Computed properties of Nb2Ru3 (I4/mmm)

This crystal was derived from V2Ru3 (I4/mmm) by replacing V by Nb.

How was it computed?
VASP relaxed the cell in r2SCAN, with PBE PAW potentials (Nb_sv, Ru_pv), a 500 eV cutoff, Gaussian smearing of 0.1 eV. A copy was also relaxed with PBEsol (VASP) and the machine-learned potential MACE-MPA-0.

Computing times, on virtual CPUs of a shared AMD EPYC server
Method | k-points | One run
r2SCAN (VASP) | 12×12×12 | 5.3 min on 2 CPUs
PBEsol (VASP) | 12×12×12 | 2.3 min on 2 CPUs
OFR2 (VASP) | 12×12×12 | 1.8 min on 4 CPUs
TPSS (VASP) | 12×12×12 | 5.1 min on 2 CPUs
MACE-MPA-0 | n/a | under 1 s on 1 CPU
One run is the wall time to compute the 5-atom cell from scratch, at fixed geometry with those k-points, plus any analysis of its bands, orbitals and charges, which differs between methods.

The density of states is a broadened average over interpolated bands, and can be 20% or more from the value at the Fermi level itself.

Where are the atoms?
The crystal is tetragonal (I4/mmm). Its primitive cell in fractional coordinates:
a, b, c = 3.181, 3.181, 8.058 Å; α, β, γ = 101.38°, 78.62°, 90°
Nb 0.3935 0.6065 0.2129
Nb 0.6065 0.3935 0.7871
Ru 0 0 0
Ru 0.1893 0.8107 0.6214
Ru 0.8107 0.1893 0.3786

What does the calculation predict?
Property | Method and value
Formation energy (eV/atom) | r2SCAN gives −0.188, PBEsol gives −0.100, MACE-MPA-0 gives −0.103
Volume per atom (Å³) | r2SCAN gives 15.66, PBEsol gives 15.30, MACE-MPA-0 gives 15.93
Bulk modulus (GPa) | MACE-MPA-0 gives 218
Density of states at E_F (states/eV per atom) | r2SCAN gives 0.70, PBEsol gives 0.78

It has no band gap in r2SCAN, and the states at the Fermi level are mainly Ru d and Nb d.

What is known of its stability?
At 0 K, MACE-MPA-0 finds it unstable, with imaginary vibration in a supercell of 80 atoms (down to 43i cm⁻¹).